Relaxed structures: SnIn2GeP4

One point defect at a time was put into SnIn2GeP4: P vacancy (site 1 of 2); Ge vacancy; In-on-Sn antisite. The perfect cell has 32 atoms. Its lattice was held, and the atoms relaxed.

SnIn2GeP4 (Fmm2), relaxed in r2SCAN+D3(BJ)-ATM:
{"group": "Fmm2", "cell": {"a": 7.933, "b": 9.383, "c": 10.199}, "sites": [["Ge", "4a", 0, 0, 0.2513], ["In", "8b", 0.25, 0.25, 0.0006], ["P", "8c", 0, 0.2246, 0.3463], ["P", "8d", 0.241, 0, 0.1168], ["Sn", "4a", 0, 0, 0.782]]}

A neutral P vacancy (site 1 of 2) in SnIn2GeP4 (Fmm2), 32-atom cell, relaxed in r2SCAN:
31
Lattice="0 -9.3916 0 0 0 10.3155 -7.9634 -4.6958 -5.1578" pbc="T T T"
Ge -7.931 -4.765 -2.6
Ge -3.982 -9.315 -2.368
Sn -3.982 -4.757 -2.397
Sn -7.913 -9.35 -2.303
P -7.931 -11.988 -1.636
P -3.982 -11.63 -1.647
P -7.664 -6.823 -1.446
In -5.944 -11.774 -0.034
In -5.443 -6.967 0.038
In -2.521 -6.967 0.038
In -2.019 -2.382 -0.034
P -6.044 -9.464 1.181
P -1.919 -9.464 1.181
P -5.878 -4.603 1.299
P -2.086 -4.603 1.299
Ge -3.982 -4.582 2.713
Sn -3.982 -9.46 2.809
P -3.982 -6.836 3.537
P -3.982 -2.499 3.792
In -5.996 -7.102 5.078
In -1.968 -7.102 5.078
In -6.146 -11.69 5.183
In -1.817 -2.298 5.183
P -6.079 -4.716 6.258
P -1.884 -4.716 6.258
P -5.865 -9.38 6.384
P -2.099 -9.38 6.384
Ge -0.033 -4.765 7.716
Sn -0.05 -9.35 8.012
P -0.033 -2.596 8.679
P -0.3 -6.823 8.87

A neutral P vacancy (site 1 of 2) in SnIn2GeP4 (Fmm2), 32-atom cell, relaxed in PBEsol:
31
Lattice="0 -9.4118 0 0 0 10.0735 -7.9359 -4.7059 -5.0367" pbc="T T T"
Ge -7.909 -4.783 -2.604
Sn -3.968 -4.802 -2.38
Ge -3.968 -9.334 -2.176
Sn -7.907 -9.353 -2.14
P -3.968 -11.696 -1.658
P -7.904 -12.026 -1.646
P -7.656 -6.808 -1.397
In -5.92 -11.853 -0.052
In -2.016 -2.441 -0.052
In -5.428 -6.937 0.039
In -2.508 -6.937 0.039
P -6.026 -9.486 1.035
P -1.909 -9.486 1.035
P -5.862 -4.615 1.311
P -2.074 -4.615 1.311
Sn -3.968 -9.486 2.647
Ge -3.968 -4.585 2.725
P -3.968 -6.912 3.42
P -3.968 -2.442 3.732
In -5.978 -7.17 4.956
In -1.958 -7.17 4.956
In -6.119 -11.655 5.132
In -1.816 -2.243 5.132
P -6.053 -4.744 6.02
P -1.883 -4.744 6.02
P -5.842 -9.368 6.328
P -2.094 -9.368 6.328
Ge -0.027 -4.783 7.47
Sn -0.029 -9.353 7.934
P -0.032 -2.614 8.427
P -0.28 -6.808 8.676

A neutral P vacancy (site 1 of 2) in SnIn2GeP4 (Fmm2), 32-atom cell, relaxed in r2SCAN+D3(BJ)-ATM:
31
Lattice="0 -9.3828 0 0 0 10.1994 -7.9326 -4.6914 -5.0997" pbc="T T T"
Ge -7.901 -4.764 -2.575
Sn -3.966 -4.762 -2.367
Sn -7.885 -9.337 -2.26
Ge -3.966 -9.308 -2.327
P -7.899 -11.975 -1.635
P -3.966 -11.627 -1.645
P -7.633 -6.816 -1.426
In -5.922 -11.766 -0.035
In -5.419 -6.958 0.043
In -2.514 -6.958 0.043
In -2.011 -2.383 -0.035
P -6.018 -9.455 1.155
P -1.915 -9.455 1.155
P -5.859 -4.598 1.285
P -2.074 -4.598 1.285
Ge -3.966 -4.575 2.691
Sn -3.966 -9.453 2.779
P -3.966 -6.836 3.486
P -3.966 -2.49 3.755
In -5.975 -7.097 5.02
In -1.958 -7.097 5.02
In -6.125 -11.674 5.141
In -1.808 -2.291 5.141
P -6.053 -4.717 6.175
P -1.88 -4.717 6.175
P -5.845 -9.364 6.315
P -2.088 -9.364 6.315
Ge -0.032 -4.764 7.625
Sn -0.047 -9.337 7.939
P -0.034 -2.592 8.565
P -0.3 -6.816 8.773

A neutral Ge vacancy in SnIn2GeP4 (Fmm2), 32-atom cell, relaxed in r2SCAN:
{"group": "Imm2", "cell": {"a": 9.392, "b": 15.927, "c": 10.316}, "sites": [["Ge", "2b", 0, 0.5, 0.2365], ["Ge", "4d", 0, 0.2501, 0.7512], ["In", "8e", 0.2313, 0.1267, 0.49], ["In", "8e", 0.2413, 0.3791, 0.5058], ["P", "4c", 0.2359, 0.5, 0.1423], ["P", "4c", 0.2465, 0, 0.163], ["P", "4d", 0, 0.1098, 0.3574], ["P", "4d", 0, 0.1301, 0.8919], ["P", "4d", 0, 0.3683, 0.892], ["P", "4d", 0, 0.3814, 0.375], ["P", "8e", 0.2314, 0.2489, 0.6499], ["Sn", "2a", 0, 0, 0.7366], ["Sn", "2b", 0, 0.5, 0.7406], ["Sn", "4d", 0, 0.2466, 0.2345]]}

A neutral Ge vacancy in SnIn2GeP4 (Fmm2), 32-atom cell, relaxed in PBEsol:
{"group": "Imm2", "cell": {"a": 9.412, "b": 15.872, "c": 10.073}, "sites": [["Ge", "2b", 0, 0.5, 0.2314], ["Ge", "4d", 0, 0.2503, 0.7547], ["In", "8e", 0.2265, 0.126, 0.484], ["In", "8e", 0.24, 0.38, 0.5078], ["P", "4c", 0.2396, 0.5, 0.1414], ["P", "4c", 0.2435, 0, 0.1726], ["P", "4d", 0, 0.1043, 0.3436], ["P", "4d", 0, 0.1303, 0.8982], ["P", "4d", 0, 0.3679, 0.9], ["P", "4d", 0, 0.3819, 0.3756], ["P", "8e", 0.2288, 0.2474, 0.6495], ["Sn", "2a", 0, 0, 0.7397], ["Sn", "2b", 0, 0.5, 0.745], ["Sn", "4d", 0, 0.2475, 0.2283]]}

A neutral Ge vacancy in SnIn2GeP4 (Fmm2), 32-atom cell, relaxed in r2SCAN+D3(BJ)-ATM:
{"group": "Imm2", "cell": {"a": 9.383, "b": 15.865, "c": 10.199}, "sites": [["Ge", "2b", 0, 0.5, 0.2351], ["Ge", "4d", 0, 0.2501, 0.752], ["In", "8e", 0.2303, 0.1264, 0.4882], ["In", "8e", 0.2413, 0.3792, 0.506], ["P", "4c", 0.2368, 0.5, 0.1425], ["P", "4c", 0.2459, 0, 0.1655], ["P", "4d", 0, 0.1088, 0.3542], ["P", "4d", 0, 0.13, 0.8935], ["P", "4d", 0, 0.3682, 0.8941], ["P", "4d", 0, 0.3816, 0.3755], ["P", "8e", 0.2306, 0.2484, 0.65], ["Sn", "2a", 0, 0, 0.7369], ["Sn", "2b", 0, 0.5, 0.7412], ["Sn", "4d", 0, 0.247, 0.2329]]}

A neutral In-on-Sn antisite in SnIn2GeP4 (Fmm2), 32-atom cell, relaxed in r2SCAN:
{"group": "Imm2", "cell": {"a": 9.392, "b": 15.927, "c": 10.316}, "sites": [["Ge", "2a", 0, 0, 0.2395], ["Ge", "2b", 0, 0.5, 0.2327], ["Ge", "4d", 0, 0.2518, 0.756], ["In", "2a", 0, 0, 0.7441], ["In", "8e", 0.2402, 0.1248, 0.5002], ["In", "8e", 0.2439, 0.3735, 0.4985], ["P", "4c", 0.2309, 0, 0.1486], ["P", "4c", 0.2449, 0.5, 0.1511], ["P", "4d", 0, 0.1215, 0.372], ["P", "4d", 0, 0.134, 0.8921], ["P", "4d", 0, 0.3711, 0.8925], ["P", "4d", 0, 0.381, 0.3751], ["P", "8e", 0.2208, 0.25, 0.6539], ["Sn", "2b", 0, 0.5, 0.7328], ["Sn", "4d", 0, 0.2527, 0.2113]]}

A neutral In-on-Sn antisite in SnIn2GeP4 (Fmm2), 32-atom cell, relaxed in PBEsol:
{"group": "Imm2", "cell": {"a": 9.412, "b": 15.872, "c": 10.073}, "sites": [["Ge", "2a", 0, 0, 0.2215], ["Ge", "2b", 0, 0.5, 0.2291], ["Ge", "4d", 0, 0.2482, 0.7635], ["In", "2b", 0, 0.5, 0.7549], ["In", "8e", 0.2331, 0.3751, 0.4986], ["In", "8e", 0.2365, 0.1268, 0.4958], ["P", "4c", 0.239, 0.5, 0.1483], ["P", "4c", 0.2495, 0, 0.1525], ["P", "4d", 0, 0.1197, 0.3658], ["P", "4d", 0, 0.1298, 0.9058], ["P", "4d", 0, 0.3658, 0.904], ["P", "4d", 0, 0.3778, 0.3638], ["P", "8e", 0.2195, 0.2499, 0.6564], ["Sn", "2a", 0, 0, 0.7455], ["Sn", "4d", 0, 0.2477, 0.1975]]}

A neutral In-on-Sn antisite in SnIn2GeP4 (Fmm2), 32-atom cell, relaxed in r2SCAN+D3(BJ)-ATM:
{"group": "Imm2", "cell": {"a": 9.383, "b": 15.865, "c": 10.199}, "sites": [["Ge", "2a", 0, 0, 0.2384], ["Ge", "2b", 0, 0.5, 0.2313], ["Ge", "4d", 0, 0.2518, 0.7567], ["In", "2a", 0, 0, 0.745], ["In", "8e", 0.2398, 0.1249, 0.4995], ["In", "8e", 0.2431, 0.3735, 0.4976], ["P", "4c", 0.2318, 0, 0.149], ["P", "4c", 0.2451, 0.5, 0.1518], ["P", "4d", 0, 0.1216, 0.3717], ["P", "4d", 0, 0.1339, 0.8939], ["P", "4d", 0, 0.3712, 0.894], ["P", "4d", 0, 0.3808, 0.3742], ["P", "8e", 0.2209, 0.25, 0.6548], ["Sn", "2b", 0, 0.5, 0.7332], ["Sn", "4d", 0, 0.2525, 0.2092]]}
